Relaxed structures: Y2Au2MgSn

In Y2Au2MgSn, every Y atom was replaced by La, Ce or Dy. Each began in the structure of Y2Au2MgSn, and the atoms and the lattice relaxed within its symmetry.

Y2Au2MgSn (P3m1), relaxed in r2SCAN (VASP):
{"group": "P3m1", "cell": {"a": 4.616, "c": 7.691}, "sites": [["Au", "1a", 0, 0, 0.3316], ["Au", "1c", "2/3", "1/3", 0.8026], ["Mg", "1a", 0, 0, 0.7181], ["Sn", "1c", "2/3", "1/3", 0.2171], ["Y", "1b", "1/3", "2/3", 0.4898], ["Y", "1b", "1/3", "2/3", 0.9988]]}

Y2Au2MgSn (P3m1), relaxed in SCAN (VASP):
{"group": "P3m1", "cell": {"a": 4.57, "c": 7.635}, "sites": [["Au", "1a", 0, 0, 0.3224], ["Au", "1c", "2/3", "1/3", 0.8033], ["Mg", "1a", 0, 0, 0.721], ["Sn", "1c", "2/3", "1/3", 0.22], ["Y", "1b", "1/3", "2/3", 0.4922], ["Y", "1b", "1/3", "2/3", 0.999]]}

La2Au2MgSn (P3m1), relaxed in PBE (VASP):
{"group": "P3m1", "cell": {"a": 4.779, "c": 8.138}, "sites": [["Au", "1a", 0, 0, 0.3292], ["Au", "1c", "2/3", "1/3", 0.7968], ["La", "1b", "1/3", "2/3", 0.0022], ["La", "1b", "1/3", "2/3", 0.4878], ["Mg", "1a", 0, 0, 0.7197], ["Sn", "1c", "2/3", "1/3", 0.2222]]}

La2Au2MgSn (P3m1), relaxed in SCAN (VASP):
{"group": "P3m1", "cell": {"a": 4.666, "c": 8.287}, "sites": [["Au", "1a", 0, 0, 0.3166], ["Au", "1c", "2/3", "1/3", 0.793], ["La", "1b", "1/3", "2/3", 0.0036], ["La", "1b", "1/3", "2/3", 0.4902], ["Mg", "1a", 0, 0, 0.7279], ["Sn", "1c", "2/3", "1/3", 0.2267]]}

La2Au2MgSn (P3m1), held on the lattice of Y2Au2MgSn, relaxed in r2SCAN (VASP):
{"group": "P3m1", "cell": {"a": 4.616, "c": 7.689}, "sites": [["Au", "1a", 0, 0, 0.3171], ["Au", "1c", "2/3", "1/3", 0.7871], ["La", "1b", "1/3", "2/3", 0.0022], ["La", "1b", "1/3", "2/3", 0.5024], ["Mg", "1a", 0, 0, 0.7243], ["Sn", "1c", "2/3", "1/3", 0.225]]}

La2Au2MgSn (P3m1), held on the lattice of Y2Au2MgSn, relaxed in PBE (VASP):
{"group": "P3m1", "cell": {"a": 4.661, "c": 7.639}, "sites": [["Au", "1a", 0, 0, 0.3163], ["Au", "1c", "2/3", "1/3", 0.7885], ["La", "1b", "1/3", "2/3", 0.0006], ["La", "1b", "1/3", "2/3", 0.5017], ["Mg", "1a", 0, 0, 0.7265], ["Sn", "1c", "2/3", "1/3", 0.2244]]}
